Relaxed structures: GaAl7P8

One point defect at a time was put into GaAl7P8: P vacancy (site 4 of 8); Al-on-Ga antisite. The perfect cell has 64 atoms. Its lattice was held, and the atoms relaxed.

GaAl7P8 (P3m1), relaxed in r2SCAN+D3(BJ):
{"group": "P3m1", "cell": {"a": 3.847, "c": 25.304}, "sites": [["Al", "1a", 0, 0, 0.1248], ["Al", "1a", 0, 0, 0.375], ["Al", "1a", 0, 0, 0.6251], ["Al", "1c", "2/3", "1/3", 0.2499], ["Al", "1c", "2/3", "1/3", 0.5], ["Al", "1c", "2/3", "1/3", 0.7502], ["Al", "1c", "2/3", "1/3", 0.9999], ["Ga", "1a", 0, 0, 0.8747], ["P", "1a", 0, 0, 0.0312], ["P", "1a", 0, 0, 0.2813], ["P", "1a", 0, 0, 0.5314], ["P", "1a", 0, 0, 0.7813], ["P", "1c", "2/3", "1/3", 0.1562], ["P", "1c", "2/3", "1/3", 0.4064], ["P", "1c", "2/3", "1/3", 0.6565], ["P", "1c", "2/3", "1/3", 0.9062]]}

A neutral P vacancy (site 4 of 8) in GaAl7P8 (P3m1), 64-atom cell, spin-polarized, relaxed in r2SCAN:
{"group": "P3m1", "cell": {"a": 7.727, "c": 25.408}, "sites": [["Al", "1a", 0, 0, 0.3899], ["Al", "1a", 0, 0, 0.6239], ["Al", "1a", 0, 0, 0.8747], ["Al", "1b", "1/3", "2/3", 0.0011], ["Al", "1b", "1/3", "2/3", 0.2504], ["Al", "1b", "1/3", "2/3", 0.4995], ["Al", "1b", "1/3", "2/3", 0.7482], ["Al", "3d", 0.0001, 0.5, 0.3748], ["Al", "3d", 0.0004, 0.5002, 0.8748], ["Al", "3d", 0.3258, 0.1629, 0.4957], ["Al", "3d", 0.3296, 0.1648, 0.2528], ["Al", "3d", 0.3336, 0.1668, 0.0005], ["Al", "3d", 0.3341, 0.167, 0.7489], ["Al", "3d", 0.5008, 0.0016, 0.6223], ["Ga", "1a", 0, 0, 0.1261], ["Ga", "3d", 0.5005, 0.001, 0.127], ["P", "1a", 0, 0, 0.2196], ["P", "1a", 0, 0, 0.7176], ["P", "1a", 0, 0, 0.9688], ["P", "1b", "1/3", "2/3", 0.0954], ["P", "1b", "1/3", "2/3", 0.3436], ["P", "1b", "1/3", "2/3", 0.5927], ["P", "1b", "1/3", "2/3", 0.8425], ["P", "3d", 0.0005, 0.5002, 0.9689], ["P", "3d", 0.0019, 0.501, 0.4678], ["P", "3d", 0.3244, 0.1622, 0.3474], ["P", "3d", 0.33, 0.165, 0.5901], ["P", "3d", 0.3336, 0.1668, 0.843], ["P", "3d", 0.3337, 0.1668, 0.0946], ["P", "3d", 0.5004, 0.0007, 0.7166], ["P", "3d", 0.5011, 0.0022, 0.2209]]}

A neutral P vacancy (site 4 of 8) in GaAl7P8 (P3m1), 64-atom cell, spin-polarized, relaxed in PBEsol:
{"group": "P3m1", "cell": {"a": 7.716, "c": 25.349}, "sites": [["Al", "1a", 0, 0, 0.3927], ["Al", "1a", 0, 0, 0.6239], ["Al", "1a", 0, 0, 0.8747], ["Al", "1b", "1/3", "2/3", 0.0015], ["Al", "1b", "1/3", "2/3", 0.2503], ["Al", "1b", "1/3", "2/3", 0.4993], ["Al", "1b", "1/3", "2/3", 0.7477], ["Al", "3d", 0.0007, 0.5003, 0.8747], ["Al", "3d", 0.3227, 0.1613, 0.4948], ["Al", "3d", 0.3287, 0.1644, 0.2534], ["Al", "3d", 0.3337, 0.1668, 0.0006], ["Al", "3d", 0.3344, 0.1672, 0.7487], ["Al", "3d", 0.5001, 0.0002, 0.3745], ["Al", "3d", 0.5011, 0.0022, 0.6217], ["Ga", "1a", 0, 0, 0.126], ["Ga", "3d", 0.5007, 0.0013, 0.1273], ["P", "1a", 0, 0, 0.2195], ["P", "1a", 0, 0, 0.7176], ["P", "1a", 0, 0, 0.9689], ["P", "1b", "1/3", "2/3", 0.0959], ["P", "1b", "1/3", "2/3", 0.3435], ["P", "1b", "1/3", "2/3", 0.5926], ["P", "1b", "1/3", "2/3", 0.8421], ["P", "3d", 0.0008, 0.5004, 0.9689], ["P", "3d", 0.0016, 0.5008, 0.4677], ["P", "3d", 0.3218, 0.1609, 0.3481], ["P", "3d", 0.3293, 0.1646, 0.5894], ["P", "3d", 0.3337, 0.1668, 0.8429], ["P", "3d", 0.3338, 0.1669, 0.0949], ["P", "3d", 0.5005, 0.0009, 0.7161], ["P", "3d", 0.5014, 0.0029, 0.2213]]}

A neutral P vacancy (site 4 of 8) in GaAl7P8 (P3m1), 64-atom cell, spin-polarized, relaxed in r2SCAN+D3(BJ):
{"group": "P3m1", "cell": {"a": 7.695, "c": 25.304}, "sites": [["Al", "1a", 0, 0, 0.3913], ["Al", "1a", 0, 0, 0.624], ["Al", "1a", 0, 0, 0.8747], ["Al", "1b", "1/3", "2/3", 0.0012], ["Al", "1b", "1/3", "2/3", 0.2504], ["Al", "1b", "1/3", "2/3", 0.4994], ["Al", "1b", "1/3", "2/3", 0.748], ["Al", "3d", 0.0005, 0.5003, 0.8747], ["Al", "3d", 0.324, 0.162, 0.4953], ["Al", "3d", 0.3292, 0.1646, 0.2531], ["Al", "3d", 0.3336, 0.1668, 0.0006], ["Al", "3d", 0.3342, 0.1671, 0.7488], ["Al", "3d", 0.5, 0, 0.3747], ["Al", "3d", 0.5009, 0.0018, 0.622], ["Ga", "1a", 0, 0, 0.1261], ["Ga", "3d", 0.5006, 0.0011, 0.1271], ["P", "1a", 0, 0, 0.2196], ["P", "1a", 0, 0, 0.7176], ["P", "1a", 0, 0, 0.9688], ["P", "1b", "1/3", "2/3", 0.0955], ["P", "1b", "1/3", "2/3", 0.3435], ["P", "1b", "1/3", "2/3", 0.5926], ["P", "1b", "1/3", "2/3", 0.8423], ["P", "3d", 0.0006, 0.5003, 0.9689], ["P", "3d", 0.0018, 0.5009, 0.4677], ["P", "3d", 0.3233, 0.1616, 0.3477], ["P", "3d", 0.3295, 0.1648, 0.5897], ["P", "3d", 0.3336, 0.1668, 0.8429], ["P", "3d", 0.3337, 0.1669, 0.0947], ["P", "3d", 0.5004, 0.0008, 0.7163], ["P", "3d", 0.5013, 0.0025, 0.2211]]}

A neutral Al-on-Ga antisite in GaAl7P8 (P3m1), 64-atom cell, relaxed in r2SCAN:
{"group": "P3m1", "cell": {"a": 7.727, "c": 25.408}, "sites": [["Al", "1b", "1/3", "2/3", 0.1252], ["Al", "1b", "1/3", "2/3", 0.3749], ["Al", "1b", "1/3", "2/3", 0.625], ["Al", "1b", "1/3", "2/3", 0.8751], ["Al", "1c", "2/3", "1/3", 0.0001], ["Al", "1c", "2/3", "1/3", 0.2498], ["Al", "1c", "2/3", "1/3", 0.5], ["Al", "1c", "2/3", "1/3", 0.7501], ["Al", "3d", 0.1666, 0.3331, 0.0001], ["Al", "3d", "1/6", 0.3333, 0.7501], ["Al", "3d", 0.1667, 0.3333, 0.5], ["Al", "3d", 0.1667, 0.3334, 0.2499], ["Al", "3d", 0.3333, 0.1667, 0.625], ["Al", "3d", 0.3333, 0.1667, 0.8751], ["Al", "3d", 0.3334, 0.1667, 0.375], ["Ga", "3d", 0.3332, 0.1666, 0.1253], ["P", "1b", "1/3", "2/3", 0.2187], ["P", "1b", "1/3", "2/3", 0.4686], ["P", "1b", "1/3", "2/3", 0.7187], ["P", "1b", "1/3", "2/3", 0.9688], ["P", "1c", "2/3", "1/3", 0.0938], ["P", "1c", "2/3", "1/3", 0.3435], ["P", "1c", "2/3", "1/3", 0.5937], ["P", "1c", "2/3", "1/3", 0.8437], ["P", "3d", 0.1666, 0.3332, 0.0938], ["P", "3d", 0.1666, 0.3333, 0.3436], ["P", "3d", 0.1667, 0.3333, 0.5937], ["P", "3d", 0.1667, 0.3333, 0.8438], ["P", "3d", 0.3332, 0.1666, 0.2187], ["P", "3d", 0.3333, 0.1667, 0.7187], ["P", "3d", 0.3334, 0.1667, 0.4686], ["P", "3d", 0.3334, 0.1667, 0.9688]]}

A neutral Al-on-Ga antisite in GaAl7P8 (P3m1), 64-atom cell, relaxed in PBEsol:
{"group": "P3m1", "cell": {"a": 7.716, "c": 25.349}, "sites": [["Al", "1b", "1/3", "2/3", 0.1251], ["Al", "1b", "1/3", "2/3", 0.3749], ["Al", "1b", "1/3", "2/3", 0.625], ["Al", "1b", "1/3", "2/3", 0.8752], ["Al", "1c", "2/3", "1/3", 0.0002], ["Al", "1c", "2/3", "1/3", 0.2497], ["Al", "1c", "2/3", "1/3", 0.5], ["Al", "1c", "2/3", "1/3", 0.7501], ["Al", "3d", 0.1665, 0.3331, 0.0001], ["Al", "3d", 0.1667, 0.3333, 0.2498], ["Al", "3d", 0.1667, 0.3333, 0.7501], ["Al", "3d", 0.1667, 0.3334, 0.5], ["Al", "3d", 0.3333, 0.1667, 0.625], ["Al", "3d", 0.3334, 0.1667, 0.8751], ["Al", "3d", 0.3334, 0.1667, 0.3749], ["Ga", "3d", 0.3332, 0.1666, 0.1252], ["P", "1b", "1/3", "2/3", 0.2187], ["P", "1b", "1/3", "2/3", 0.4686], ["P", "1b", "1/3", "2/3", 0.7187], ["P", "1b", "1/3", "2/3", 0.9689], ["P", "1c", "2/3", "1/3", 0.0939], ["P", "1c", "2/3", "1/3", 0.3435], ["P", "1c", "2/3", "1/3", 0.5937], ["P", "1c", "2/3", "1/3", 0.8438], ["P", "3d", 0.1664, 0.3328, 0.0939], ["P", "3d", 0.1666, 0.3332, 0.3436], ["P", "3d", 0.1667, 0.3333, 0.5937], ["P", "3d", 0.1667, 0.3334, 0.8438], ["P", "3d", 0.3332, 0.1666, 0.2186], ["P", "3d", 0.3333, 0.1667, 0.7187], ["P", "3d", 0.3334, 0.1667, 0.4686], ["P", "3d", 0.3334, 0.1667, 0.9688]]}

A neutral Al-on-Ga antisite in GaAl7P8 (P3m1), 64-atom cell, relaxed in r2SCAN+D3(BJ):
{"group": "P3m1", "cell": {"a": 7.695, "c": 25.304}, "sites": [["Al", "1a", 0, 0, 0.1252], ["Al", "1a", 0, 0, 0.3749], ["Al", "1a", 0, 0, 0.6251], ["Al", "1a", 0, 0, 0.8752], ["Al", "1b", "1/3", "2/3", 0.0001], ["Al", "1b", "1/3", "2/3", 0.2498], ["Al", "1b", "1/3", "2/3", 0.5], ["Al", "1b", "1/3", "2/3", 0.7501], ["Al", "3d", 0, 0.5, 0.8751], ["Al", "3d", 0, 0.5, 0.375], ["Al", "3d", 0.3333, 0.1666, 0.2499], ["Al", "3d", 0.3333, 0.1667, 0.5], ["Al", "3d", 0.3333, "1/6", 0.7501], ["Al", "3d", 0.3336, 0.1668, 0.0001], ["Al", "3d", 0.5, 0, 0.6251], ["Ga", "3d", 0.5001, 0.0001, 0.1253], ["P", "1a", 0, 0, 0.2187], ["P", "1a", 0, 0, 0.4686], ["P", "1a", 0, 0, 0.7187], ["P", "1a", 0, 0, 0.9688], ["P", "1b", "1/3", "2/3", 0.0938], ["P", "1b", "1/3", "2/3", 0.3435], ["P", "1b", "1/3", "2/3", 0.5937], ["P", "1b", "1/3", "2/3", 0.8437], ["P", "3d", 0, 0.5, 0.4686], ["P", "3d", 0.0001, 0.5, 0.9688], ["P", "3d", 0.3333, 0.1667, 0.5936], ["P", "3d", "1/3", "1/6", 0.8438], ["P", "3d", 0.3334, 0.1667, 0.3436], ["P", "3d", 0.3335, 0.1668, 0.0938], ["P", "3d", 0.5, 0, 0.7187], ["P", "3d", 0.5001, 0.0001, 0.2187]]}
